Computed properties of Li3NbS2Se2 (Cmm2)

Li3NbS2Se2 was built from Ag3NbS2Se2 (Cmm2) by replacing Ag by Li.

How was it computed?
VASP relaxed the cell in PBEsol, with PBE PAW potentials (Li_sv, S, Se, Nb_sv), a 520 eV cutoff, Gaussian smearing of 0.02 eV. A copy was also relaxed with the hybrid HSE06 (VASP).

Computing times, on virtual CPUs of a shared Intel Xeon server
Method | k-points | One run
PBEsol (VASP) | 4×4×4 | not given
r2SCAN (VASP) | 4×4×4 | not given
RS-DDH (VASP) | 2×2×2 | not given
HSE06 (VASP) | 3×3×3 | not given
PBEsol+DMFT (w2dynamics) | 6×6×6 | 16 min on 8 CPUs
One run is the wall time to compute the 8-atom cell from scratch, at fixed geometry with those k-points, plus any analysis of its bands, orbitals and charges, which differs between methods. One run of RS-DDH (VASP) leaves out the run for its permittivity. Semilocal runs correct the energies, forces and stresses of HSE06 (VASP) for a coarse k-mesh, and a single run's time leaves them out. DMFT's k-points and times are for primitive cells, which can have fewer atoms, and one run covers its bands and all the iterations of its loop.

The formation energy's elemental references include the S8 molecule. The HSE06 k-mesh is coarse, which can put its gap about 0.05 eV off.

Where are the atoms?
The crystal is orthorhombic (Cmm2). Its primitive cell in JSON:
{"lattice_angstrom": [[4.2083, -4.4189, 0.0], [4.2083, 4.4189, 0.0], [0.0, 0.0, 6.1048]], "species": ["S", "S", "Se", "Se", "Nb", "Li", "Li", "Li"], "fractional": [[0.7921, 0.2079, 0.2837], [0.2079, 0.7921, 0.2837], [0.2341, 0.2341, 0.7244], [0.7659, 0.7659, 0.7244], [0.0, 0.0, 0.501], [0.0, 0.0, 0.0075], [0.0, 0.5, 0.4882], [0.5, 0.0, 0.4882]]}

What does the calculation predict?
Property | Method and value
Band gap (eV) | PBEsol gives 2.45, HSE06 gives 3.44
Formation energy (eV/atom) | PBEsol gives −1.045, HSE06 gives −1.211
Volume per atom (Å³) | PBEsol gives 28.38, HSE06 gives 29.50
Bulk modulus (GPa) | PBEsol gives 11

In PBEsol the gap is indirect; the valence edge is mainly Se p and S p; the conduction edge is mainly Nb d. The hybrid RS-DDH in the program VASP disagrees on the band gap, giving 4.40 eV. MN12-L in the program VASP has no result, as it failed a test of convergence. Dynamical mean-field theory (PBEsol+DMFT in w2dynamics; U = 3 eV and J = 0.48 eV on Nb d; a static U of 3 eV on S p and 3 eV on Se p) describes the paramagnet at 600 K. Such results depend on U and J, and a gap is typically 0.6 eV off. The paramagnet is an insulator, whose states are 1% Nb d just below the gap and 61% just above. It has a gap of about 2.6 eV and no large unscreened d moment.

What is known of its stability?
At 0 K, PBEsol finds no imaginary vibration at the zone centre.